Crystal record: Cd2ZnCl6 (P-3m1)

The starting structure is that of CdCl2 (R-3m), with 1/3 of the Cd replaced by Zn in one ordered arrangement.

Method
The geometry is from r2SCAN+D3(BJ) (VASP, 450 eV cutoff) under symmetry constraints. Single-point runs followed with the hybrid PBE0@PBE (GPAW). Values from PBE+D3(BJ) (Quantum ESPRESSO) follow a separate relaxation.

Computing times, on virtual CPUs of a shared server
Method | k-points | One run
r2SCAN+D3(BJ) (VASP) | 7×7×2 | not given
r2SCAN+D3(BJ) (GPAW) | 7×7×2 | 4.8 min on 4 CPUs
PBE+D3(BJ) (Quantum ESPRESSO) | 7×7×2 | not given
GLLB-SC (GPAW) | 7×7×2 | 2.5 min on 2 CPUs
PBE0@PBE (GPAW) | 4×4×1 | 74 s on 2 CPUs
One run is the wall time to compute the 9-atom cell from scratch, at fixed geometry with those k-points, plus any analysis of its bands, orbitals and charges, which differs between methods.

Structure
The crystal is trigonal (P-3m1). Its primitive cell in extended XYZ format, in Å:
9
Lattice="1.8625 3.226 0 1.8625 -3.226 0 0 0 -17.5052" pbc="T T T"
Cl 1.863 1.075 -10.04
Cl 1.863 1.075 -1.486
Cl 1.863 -1.075 -16.02
Cl 1.863 -1.075 -7.465
Cl 0 0 -4.483
Cl 0 0 -13.023
Zn 0 0 -8.753
Cd 1.863 1.075 -14.521
Cd 1.863 -1.075 -2.984

Zn has 6 Cl at 2.51 Å; Cd has 6 Cl at 2.62 Å.

Properties
Band gap (eV): r2SCAN+D3(BJ) gives 4.30, PBE0@PBE gives 5.76, PBE+D3(BJ) gives 3.58
Formation energy (eV/atom): r2SCAN+D3(BJ) gives −1.357, PBE+D3(BJ) gives −1.178
Volume per atom (Å³): r2SCAN+D3(BJ) gives 23.37, PBE+D3(BJ) gives 23.84
Harmonic-mean electron mass (m_e): r2SCAN+D3(BJ) gives 0.381, PBE+D3(BJ) gives 0.374
Highest TO phonon at Γ (cm⁻¹): PBE+D3(BJ) gives 249

In r2SCAN+D3(BJ) the gap is nearly direct; the valence edge is mainly Cl p; the conduction edge is mainly Cd s and Cl s. Local-orbital PBE in the program GPAW disagrees on the harmonic-mean electron mass, giving 0.705 m_e.

Stability
At 0 K, PBE+D3(BJ) finds no imaginary vibration at the zone centre.